Relaxed structures: WO3

In strained WO3, one O atom in 24 (next to 1 W) was replaced by N, F or P. All runs used one cell of 32 atoms, in which the atoms and the lattice normal to the strained plane relaxed.

WO3 (P4/nmm), under -0.8% of biaxial strain in the (001) plane, relaxed in LDA (Quantum ESPRESSO):
{"group": "P4/nmm", "origin": 2, "cell": {"a": 5.263, "c": 3.902}, "sites": [["O", "2c", 0.25, 0.25, 0.5191], ["O", "4d", 0, 0, 0], ["W", "2c", 0.25, 0.25, 0.0677]]}

WO3 (P4/nmm), under -0.8% of biaxial strain in the (001) plane, relaxed in revPBE (SIESTA):
{"group": "P4/nmm", "origin": 2, "cell": {"a": 5.263, "c": 4.204}, "sites": [["O", "2c", 0.25, 0.25, 0.503], ["O", "4d", 0, 0, 0], ["W", "2c", 0.25, 0.25, 0.0885]]}

F substituting for O (next to 1 W) in WO3 (P4/nmm), under -0.8% of biaxial strain in the (001) plane, 1 in 24, relaxed in LDA (Quantum ESPRESSO):
{"group": "I4mm", "cell": {"a": 10.526, "c": 7.776}, "sites": [["F", "2a", 0, 0, 0.9957], ["O", "2a", 0, 0, 0.493], ["O", "4b", 0, 0.5, 0.4866], ["O", "8c", 0.1237, 0.1237, 0.7584], ["O", "8c", 0.1246, 0.1246, 0.245], ["O", "8c", 0.2465, 0.2465, 0.5078], ["O", "16e", 0.1251, 0.3746, 0.7466], ["W", "2a", 0, 0, 0.249], ["W", "2a", 0, 0, 0.7261], ["W", "4b", 0, 0.5, 0.2133], ["W", "8c", 0.2496, 0.2496, 0.7797]]}

F substituting for O (next to 1 W) in WO3 (P4/nmm), under -0.8% of biaxial strain in the (001) plane, 1 in 24, relaxed in revPBE (SIESTA) (doubtful: it relaxed to a cell whose proportions differ from the given one's by over 8%):
{"group": "I4mm", "cell": {"a": 10.526, "c": 8.436}, "sites": [["F", "2a", 0, 0, 0.0102], ["O", "2a", 0, 0, 0.4837], ["O", "4b", 0, 0.5, 0.4984], ["O", "8c", 0.1227, 0.1227, 0.747], ["O", "8c", 0.1251, 0.1251, 0.2514], ["O", "8c", 0.2482, 0.2482, 0.0008], ["O", "16e", 0.125, 0.3741, 0.7494], ["W", "2a", 0, 0, 0.2359], ["W", "2a", 0, 0, 0.694], ["W", "4b", 0, 0.5, 0.2049], ["W", "8c", 0.2477, 0.2477, 0.7945]]}

P substituting for O (next to 1 W) in WO3 (P4/nmm), under -0.8% of biaxial strain in the (001) plane, 1 in 24, spin-polarized, relaxed in LDA (Quantum ESPRESSO):
{"group": "I4mm", "cell": {"a": 10.526, "c": 8.321}, "sites": [["O", "2a", 0, 0, 0.4863], ["O", "4b", 0, 0.5, 0.4996], ["O", "8c", 0.1254, 0.1254, 0.7288], ["O", "8c", 0.1269, 0.1269, 0.2726], ["O", "8c", 0.236, 0.236, 0.9994], ["O", "16e", 0.1247, 0.3745, 0.7493], ["P", "2a", 0, 0, 0.9875], ["W", "2a", 0, 0, 0.2517], ["W", "2a", 0, 0, 0.6976], ["W", "4b", 0, 0.5, 0.2089], ["W", "8c", 0.2482, 0.2482, 0.7905]]}

P substituting for O (next to 1 W) in WO3 (P4/nmm), under -0.8% of biaxial strain in the (001) plane, 1 in 24, spin-polarized, relaxed in revPBE (SIESTA) (doubtful: it relaxed to a cell whose proportions differ from the given one's by over 8%):
{"group": "I4mm", "cell": {"a": 10.526, "c": 9.129}, "sites": [["O", "2a", 0, 0, 0.7451], ["O", "4b", 0, 0.5, 0.2639], ["O", "8c", 0.1256, 0.1256, 0.975], ["O", "8c", 0.1269, 0.1269, 0.5276], ["O", "8c", 0.2303, 0.2303, 0.235], ["O", "16e", 0.1249, 0.3745, 0.9996], ["P", "2a", 0, 0, 0.25], ["W", "2a", 0, 0, 0.4978], ["W", "2a", 0, 0, 0.9368], ["W", "4b", 0, 0.5, 0.4531], ["W", "8c", 0.2462, 0.2462, 0.0471]]}
